Relaxed structures: La4N2Se3

Films of La4N2Se3 with (100) faces were cut to different thicknesses. Each has the bulk's composition, and bare surfaces. Indices refer to the conventional cell of the ordered crystal (Pnnm). The in-plane lattice was held at the bulk's, and all atoms relaxed.

The (100) surface of La4N2Se3 (Pnnm), 7.2 Å film, relaxed in PBE:
18
Lattice="15.9431 0 0 0 4.1272 0 0 0 19.7252" pbc="T T F"
Se 9.535 2.064 5.362
La 7.899 0 6.47
La 10.72 2.064 8.105
N 6.114 0 8.152
N 9.31 0 8.265
La 4.778 2.064 8.384
Se 13.442 0 8.561
Se 2.121 0 8.659
La 15.796 2.064 9.64
La 7.825 0 10.085
Se 10.093 2.064 11.066
Se 5.471 2.064 11.164
La 12.749 0 11.342
N 1.338 2.064 11.46
La 2.749 0 11.62
N 14.085 2.064 11.573
La 15.87 2.064 13.255
Se 1.563 0 14.363

The (100) surface of La4N2Se3 (Pnnm), 10.8 Å film, relaxed in PBE:
27
Lattice="15.9431 0 0 0 4.1272 0 0 0 23.3233" pbc="T T F"
Se 9.76 2.064 5.797
La 7.907 0 6.465
N 5.631 0 7.619
La 4.225 2.064 7.692
Se 1.737 0 8.344
N 8.89 0 8.532
La 10.326 2.064 8.723
Se 12.881 0 9.095
La 6.856 0 9.808
La 15.659 2.064 9.804
Se 4.768 2.064 10.505
La 2.673 0 11.281
N 1.4 2.064 11.447
Se 7.972 2.064 11.662
N 14.543 2.064 11.876
La 13.27 0 12.042
Se 11.175 2.064 12.818
La 9.087 0 13.515
La 0.284 2.064 13.52
Se 3.062 0 14.228
La 5.617 2.064 14.6
N 7.053 0 14.792
Se 14.206 0 14.979
La 11.718 2.064 15.632
N 10.312 0 15.704
La 8.036 0 16.859
Se 6.183 2.064 17.527

The (100) surface of La4N2Se3 (Pnnm), 14.4 Å film, relaxed in PBE:
36
Lattice="15.9431 0 0 0 4.1272 0 0 0 26.9213" pbc="T T F"
Se 10.946 2.064 6.514
La 9.013 0 6.564
La 5.425 2.064 6.571
N 6.483 0 6.761
Se 0.385 0 8.121
N 9.108 0 8.822
Se 4.749 2.064 9.314
La 10.445 2.064 9.519
La 6.996 0 9.666
La 15.127 2.064 9.871
Se 12.642 0 10.014
La 2.434 0 10.162
N 1.391 2.064 10.845
Se 7.936 2.064 11.604
N 14.673 2.064 12.375
La 13.506 0 12.902
La 0.984 2.064 13.107
Se 3.272 0 13.208
Se 11.244 2.064 13.713
La 8.955 0 13.814
La 5.534 2.064 14.019
N 6.701 0 14.546
Se 15.908 0 15.317
N 9.363 0 16.076
La 10.405 2.064 16.759
Se 4.671 2.064 16.907
La 7.156 0 17.051
La 14.967 2.064 17.255
La 2.473 0 17.402
Se 12.721 0 17.607
N 1.137 2.064 18.099
Se 8.357 2.064 18.8
N 14.455 2.064 20.16
Se 2.975 0 20.408
La 13.397 0 20.35
La 1.041 2.064 20.358
